Relaxed structures: K2BaSnO4

In K2BaSnO4, a fraction x of the K atoms was replaced by Na. Every composition used one cell of 16 atoms with 4 of these sites, and the atoms and the lattice relaxed.

K2BaSnO4 (P-1), relaxed in PBEsol (VASP):
{"group": "P-1", "cell": {"a": 3.46, "b": 6.459, "c": 6.499, "alpha": 81.43, "beta": 90.0, "gamma": 74.47}, "sites": [["Ba", "1b", 0, 0, 0.5], ["K", "2i", 0.2456, 0.5086, 0.2225], ["O", "2i", 0.0931, 0.8138, 0.8985], ["O", "2i", 0.402, 0.1961, 0.7132], ["Sn", "1d", 0.5, 0, 0]]}

Na2BaSnO4 (P-1), relaxed in PBEsol (VASP):
{"group": "P-1", "cell": {"a": 3.356, "b": 5.866, "c": 6.582, "alpha": 94.63, "beta": 90.0, "gamma": 106.61}, "sites": [["Ba", "1b", 0, 0, 0.5], ["Na", "2i", 0.236, 0.4722, 0.1839], ["O", "2i", 0.1042, 0.2085, 0.8868], ["O", "2i", 0.3931, 0.7861, 0.732], ["Sn", "1d", 0.5, 0, 0]]}
